Relaxed structures: ZrAg

One point defect at a time was put into ZrAg: Zr vacancy; Ag-on-Zr antisite. The perfect cell has 32 atoms. Its lattice was held, and the atoms relaxed.

A neutral Zr vacancy in ZrAg (R-3m), 32-atom cell, relaxed in r2SCAN (VASP):
{"group": "R32", "cell": {"a": 12.013, "c": 15.373}, "sites": [["Ag", "3a", 0, 0, 0], ["Ag", "9d", 0, 0.2422, 0], ["Ag", "9d", 0, 0.4994, 0], ["Ag", "9d", 0, 0.7306, 0], ["Ag", "18f", 0.068, 0.1624, 0.6702], ["Zr", "9e", 0, 0.2685, 0.5], ["Zr", "9e", 0, 0.503, 0.5], ["Zr", "9e", 0, 0.8003, 0.5], ["Zr", "18f", 0.081, 0.9036, 0.1624]]}

A neutral Zr vacancy in ZrAg (R-3m), 32-atom cell, relaxed in PBEsol (VASP):
{"group": "R32", "cell": {"a": 11.833, "c": 15.217}, "sites": [["Ag", "3a", 0, 0, 0], ["Ag", "9d", 0, 0.2432, 0], ["Ag", "9d", 0, 0.5008, 0], ["Ag", "9d", 0, 0.7349, 0], ["Ag", "18f", 0.07, 0.1632, 0.6688], ["Zr", "9e", 0, 0.2684, 0.5], ["Zr", "9e", 0, 0.5044, 0.5], ["Zr", "9e", 0, 0.7926, 0.5], ["Zr", "18f", 0.0808, 0.906, 0.1638]]}

A neutral Ag-on-Zr antisite in ZrAg (R-3m), 32-atom cell, relaxed in r2SCAN (VASP):
{"group": "R-3m", "cell": {"a": 12.013, "c": 15.373}, "sites": [["Ag", "3a", 0, 0, 0], ["Ag", "3b", 0, 0, 0.5], ["Ag", "9d", 0, 0.5, 0.5], ["Ag", "18g", 0, 0.2523, 0.5], ["Ag", "18h", 0.0817, 0.1634, 0.1653], ["Zr", "9e", 0, 0.5, 0], ["Zr", "18f", 0, 0.2537, 0], ["Zr", "18h", 0.0865, 0.173, 0.6655]]}

A neutral Ag-on-Zr antisite in ZrAg (R-3m), 32-atom cell, relaxed in PBEsol (VASP):
{"group": "R-3m", "cell": {"a": 11.833, "c": 15.217}, "sites": [["Ag", "3a", 0, 0, 0], ["Ag", "3b", 0, 0, 0.5], ["Ag", "9d", 0, 0.5, 0.5], ["Ag", "18g", 0, 0.2516, 0.5], ["Ag", "18h", 0.0818, 0.1636, 0.1648], ["Zr", "9e", 0, 0.5, 0], ["Zr", "18f", 0, 0.2535, 0], ["Zr", "18h", 0.0855, 0.1711, 0.6662]]}
